Relaxed structures: VRh3

In VRh3, one V atom in 8 was replaced by Zr or In. All runs used one cell of 32 atoms, in which the atoms and the lattice relaxed.

Zr substituting for V in VRh3 (Pm-3m), 1 in 8, relaxed in r2SCAN (VASP):
{"group": "Pm-3m", "cell": {"a": 7.598}, "sites": [["Rh", "12i", 0, 0.2563, 0.2563], ["Rh", "12j", 0.2514, 0.2514, 0.5], ["V", "1b", 0.5, 0.5, 0.5], ["V", "3c", 0, 0.5, 0.5], ["V", "3d", 0, 0, 0.5], ["Zr", "1a", 0, 0, 0]]}

Zr substituting for V in VRh3 (Pm-3m), 1 in 8, relaxed in PBEsol (VASP):
{"group": "Pm-3m", "cell": {"a": 7.55}, "sites": [["Rh", "12i", 0, 0.2561, 0.2561], ["Rh", "12j", 0.2514, 0.2514, 0.5], ["V", "1b", 0.5, 0.5, 0.5], ["V", "3c", 0, 0.5, 0.5], ["V", "3d", 0, 0, 0.5], ["Zr", "1a", 0, 0, 0]]}

In substituting for V in VRh3 (Pm-3m), 1 in 8, relaxed in r2SCAN (VASP):
{"group": "Pm-3m", "cell": {"a": 7.595}, "sites": [["In", "1a", 0, 0, 0], ["Rh", "12i", 0, 0.2571, 0.2571], ["Rh", "12j", 0.2514, 0.2514, 0.5], ["V", "1b", 0.5, 0.5, 0.5], ["V", "3c", 0, 0.5, 0.5], ["V", "3d", 0, 0, 0.5]]}

In substituting for V in VRh3 (Pm-3m), 1 in 8, relaxed in PBEsol (VASP):
{"group": "Pm-3m", "cell": {"a": 7.547}, "sites": [["In", "1a", 0, 0, 0], ["Rh", "12i", 0, 0.2569, 0.2569], ["Rh", "12j", 0.2514, 0.2514, 0.5], ["V", "1b", 0.5, 0.5, 0.5], ["V", "3c", 0, 0.5, 0.5], ["V", "3d", 0, 0, 0.5]]}
